Crystal record: CuRhPt4Al6 (I4/mmm)

CuRhPt4Al6 was modelled from RhPt2Al3 (P4/mmm) by replacing 50% of the Rh by Ru in an ordered pattern, then replacing Ru by Cu.

Method
r2SCAN: meta-GGA DFT (our DFT code), gave the structure
HISS: hybrid DFT (our DFT code), relaxed for itself
PBEsol: plane-wave DFT (our DFT code), relaxed for itself
PET-OMat-S: machine-learned potential, relaxed for itself

Computing times, on virtual CPUs of a shared AMD EPYC server
Method | k-points | One run
r2SCAN (our DFT code) | 8×8×8 | 70 s on 1 CPU
PBEsol (our DFT code) | 8×8×8 | 52 s on 1 CPU
revTPSS (VASP) | 8×8×8 | not given
HISS (our DFT code) | 8×8×8 | 39 s on 16 CPUs
PET-OMat-S | n/a | under 1 s on 1 CPU
One run is the wall time to compute the 12-atom cell from scratch, at fixed geometry with those k-points, plus any analysis of its bands, orbitals and charges, which differs between methods.

HISS tends to make a metal's bands too wide and its moments too large, so a GGA is often nearer to measurement. HISS is a doubly range-separated hybrid on PBE, with exact exchange only at middle range. The density of states is a broadened average over interpolated bands, and can be 20% or more from the value at the Fermi level itself.

Structure
{"space_group": "I4/mmm (No. 139)", "abc_angstrom": [4.08, 4.08, 20.458], "angles": [90, 90, 90], "sites": [["Al", "4d", 0, 0.5, 0.25], ["Al", "8g", 0, 0.5, 0.0779], ["Cu", "2a", 0, 0, 0], ["Rh", "2b", 0, 0, 0.5], ["Pt", "4e", 0, 0, 0.1512], ["Pt", "4e", 0, 0, 0.3249]]}

Properties
Property | Method and value
Formation energy (eV/atom) | r2SCAN gives −0.884, PBEsol gives −0.834, PET-OMat-S gives −0.840
Volume per atom (Å³) | r2SCAN gives 14.19, HISS gives 14.04, PBEsol gives 14.06, PET-OMat-S gives 14.50
Bulk modulus (GPa) | PBEsol gives 160, PET-OMat-S gives 136
Density of states within 0.4 eV of E_F (states/eV per atom) | r2SCAN gives 0.32, HISS gives 0.27, PBEsol gives 0.35
Highest phonon at Γ (cm⁻¹) | r2SCAN gives 346, PBEsol gives 340, PET-OMat-S gives 333

It has no band gap in r2SCAN, and the states at the Fermi level are mainly Al p and Pt d. It has none in HISS either.

Stability
At 0 K, r2SCAN finds no imaginary vibration at the zone centre.